Relaxed structures: Pb6CdZnSe8

Biaxial strain was applied to Pb6CdZnSe8 in the (001) plane. Positive strain is tensile. Indices refer to the conventional cell of the ordered crystal (P2/m). On the hexagonal axes of the simpler crystal in which Zn and Cd aren't told apart, (001) is of the type {0001}. The atoms and the rest of the lattice relaxed, so that the only stress is the imposed one.

Pb6CdZnSe8 (P2/m), -3% biaxial strain in the (001) plane, relaxed in PBE (GPAW):
{"group": "P2/m", "cell": {"a": 7.116, "b": 4.219, "c": 14.576, "beta": 99.58}, "sites": [["Cd", "1a", 0, 0, 0], ["Pb", "1f", 0, 0.5, 0.5], ["Pb", "1g", 0.5, 0, 0.5], ["Pb", "2m", 0.2563, 0, 0.762], ["Pb", "2n", 0.2445, 0.5, 0.2366], ["Se", "2m", 0.1216, 0, 0.3701], ["Se", "2m", 0.3678, 0, 0.1071], ["Se", "2n", 0.1634, 0.5, 0.9018], ["Se", "2n", 0.3843, 0.5, 0.6329], ["Zn", "1e", 0.5, 0.5, 0]]}

Pb6CdZnSe8 (P2/m), -1.5% biaxial strain in the (001) plane, relaxed in PBE (GPAW):
{"group": "P2/m", "cell": {"a": 7.226, "b": 4.284, "c": 14.409, "beta": 100.31}, "sites": [["Cd", "1a", 0, 0, 0], ["Pb", "1f", 0, 0.5, 0.5], ["Pb", "1g", 0.5, 0, 0.5], ["Pb", "2m", 0.2575, 0, 0.7621], ["Pb", "2n", 0.2455, 0.5, 0.2372], ["Se", "2m", 0.1199, 0, 0.3701], ["Se", "2m", 0.3629, 0, 0.108], ["Se", "2n", 0.1676, 0.5, 0.9015], ["Se", "2n", 0.385, 0.5, 0.6325], ["Zn", "1e", 0.5, 0.5, 0]]}

Pb6CdZnSe8 (P2/m), +1.5% biaxial strain in the (001) plane, relaxed in PBE (GPAW):
{"group": "P2/m", "cell": {"a": 7.447, "b": 4.414, "c": 14.255, "beta": 102.94}, "sites": [["Cd", "1a", 0, 0, 0], ["Pb", "1f", 0, 0.5, 0.5], ["Pb", "1g", 0.5, 0, 0.5], ["Pb", "2m", 0.2627, 0, 0.7608], ["Pb", "2n", 0.2426, 0.5, 0.2398], ["Se", "2m", 0.1111, 0, 0.371], ["Se", "2m", 0.3386, 0, 0.1129], ["Se", "2n", 0.1876, 0.5, 0.8974], ["Se", "2n", 0.3908, 0.5, 0.6306], ["Zn", "1e", 0.5, 0.5, 0]]}

Pb6CdZnSe8 (P2/m), +3% biaxial strain in the (001) plane, relaxed in PBE (GPAW):
{"group": "P2/m", "cell": {"a": 7.558, "b": 4.479, "c": 14.233, "beta": 104.33}, "sites": [["Cd", "1a", 0, 0, 0], ["Pb", "1f", 0, 0.5, 0.5], ["Pb", "1g", 0.5, 0, 0.5], ["Pb", "2m", 0.2663, 0, 0.7596], ["Pb", "2n", 0.2391, 0.5, 0.2418], ["Se", "2m", 0.1064, 0, 0.3718], ["Se", "2m", 0.3268, 0, 0.1166], ["Se", "2n", 0.1972, 0.5, 0.8939], ["Se", "2n", 0.3942, 0.5, 0.6293], ["Zn", "1e", 0.5, 0.5, 0]]}

Pb6CdZnSe8 (P2/m), +3% biaxial strain in the (001) plane, other dimensions held, relaxed in PBE (GPAW):
{"group": "P2/m", "cell": {"a": 7.556, "b": 4.479, "c": 14.305, "beta": 101.69}, "sites": [["Cd", "1a", 0, 0, 0], ["Pb", "1f", 0, 0.5, 0.5], ["Pb", "1g", 0.5, 0, 0.5], ["Pb", "2m", 0.2607, 0, 0.7611], ["Pb", "2n", 0.2496, 0.5, 0.2422], ["Se", "2m", 0.1097, 0, 0.3712], ["Se", "2m", 0.3336, 0, 0.1136], ["Se", "2n", 0.1946, 0.5, 0.8989], ["Se", "2n", 0.3901, 0.5, 0.6303], ["Zn", "1e", 0.5, 0.5, 0]]}
